Sr2CuAg (P4/mmm)

This crystal was derived from Sr2PdAg (P4/mmm) by replacing Pd by Cu.

Our DFT code relaxed the cell in r2SCAN, with our DFT code's soft PAW datasets, plane waves to 500 eV, Gaussian smearing of 0.1 eV. A copy was also relaxed with the hybrid HSE06 (our DFT code).

Computing times, on virtual CPUs of a shared AMD EPYC server
Method | k-points | One run
r2SCAN (our DFT code) | 10×10×5 | 45 s on 1 CPU
MS2 (GPAW) | 10×10×5 | not given
HISS (our DFT code) | 8×8×4 | 88 s on 4 CPUs
HSE06 (our DFT code) | 8×8×4 | 92 s on 4 CPUs
One run is the wall time to compute the 4-atom cell from scratch, at fixed geometry with those k-points, plus any analysis of its bands, orbitals and charges, which differs between methods.

The plasma energy is the unscreened one, from the bands' slopes on the Fermi surface, which was sampled on a fine grid of its own, and not on the k-mesh. It is not the plasmon's energy, which is shifted by transitions between bands. Among metals that have been measured, Drude fits to optical data mostly come within 10% of such values for simple and noble metals. They are up to about 40% lower for transition metals and their compounds, and lower still for strongly correlated ones. The mean over directions is a root mean square. The resistivity is only the part that phonons cause in a perfect, ordered crystal, by the Boltzmann equation with harmonic phonons and no thermal expansion. In tests, half of 74 compounds measured 1.1 to 2 times r2SCAN's value, or 1.2 to 2.1 times PBEsol's, in part from their defects. A quarter measured more, carbides often several times as much, and a few about a third less than was computed. The mean over directions is the inverse of the mean conductivity, and is near a polycrystal's value. HSE06 tends to make a metal's bands too wide and its moments too large, so a GGA is often nearer to measurement.

The crystal is tetragonal (P4/mmm). Its primitive cell in POSCAR format:
Sr2CuAg
1.0
3.8181 0 0
0 3.8181 0
0 0 7.6756
Sr Cu Ag
2 1 1
Direct
0 0 0.2403
0 0 0.7597
0.5 0.5 0
0.5 0.5 0.5

Formation energy (eV/atom): r2SCAN gives −0.067, HSE06 gives −0.077
Volume per atom (Å³): r2SCAN gives 27.97, HSE06 gives 29.86
Resistivity from phonons at 300 K (mean over directions), in μΩ cm: r2SCAN gives 17.2
Drude plasma energy (mean over directions), in eV: r2SCAN gives 5.43

It has no band gap in r2SCAN. It has none in HISS or HSE06 either. LDA in the program VASP disagrees on the volume per atom, giving 25.39 Å³. Local-orbital LDA in the program SIESTA disagrees on the volume per atom, giving 25.49 Å³.

At 0 K, r2SCAN finds no imaginary vibration in a supercell of 128 atoms.